Tetragonal LaBi2Pb from first principles

This crystal was derived from LaPb3 (Pm-3m) by replacing 66.7% of the Pb by Bi in an ordered pattern.

Method
r2SCAN: meta-GGA DFT (VASP), gave the structure
PBEsol: plane-wave DFT (VASP), relaxed for itself
MACE-MPA-0: machine-learned potential, relaxed for itself

Computing times, on virtual CPUs of a shared AMD EPYC server
Method | k-points | One run
r2SCAN (VASP) | 7×7×7 | 2.9 min on 1 CPU
PBEsol (VASP) | 7×7×7 | 83 s on 1 CPU
r2SCAN+SOC (VASP) | 7×7×7 | 7.9 min on 4 CPUs
MACE-MPA-0 | n/a | under 1 s on 1 CPU
One run is the wall time to compute the 4-atom cell from scratch, at fixed geometry with those k-points, plus any analysis of its bands, orbitals and charges, which differs between methods.

The density of states is a broadened average over interpolated bands, and can be 20% or more from the value at the Fermi level itself.

Structure
The crystal is tetragonal (P4/mmm). Its primitive cell in POSCAR format:
LaBi2Pb
1.0
5.2241 0 0
0 4.592 0
0 0 5.2241
La Bi Pb
1 2 1
Direct
0 0 0
0 0.5 0.5
0.5 0.5 0
0.5 0 0.5

Stability
At 0 K, r2SCAN finds no imaginary vibration at the zone centre.

Properties
Property | r2SCAN | PBEsol | MACE-MPA-0
Formation energy (eV/atom) | −0.607 | −0.576 | −0.546
Volume per atom (Å³) | 31.33 | 29.91 | 31.60
Bulk modulus (GPa) | n/a | 56 | 50
Density of states within 0.4 eV of E_F (states/eV per atom) | 0.58 | 0.61 | n/a
Shear modulus (GPa) | n/a | n/a | 8
Debye temperature from elasticity (K) | n/a | n/a | 95

It has no band gap in r2SCAN. Local-orbital LDA in the program CP2K disagrees on the Debye temperature from elasticity, giving 132 K.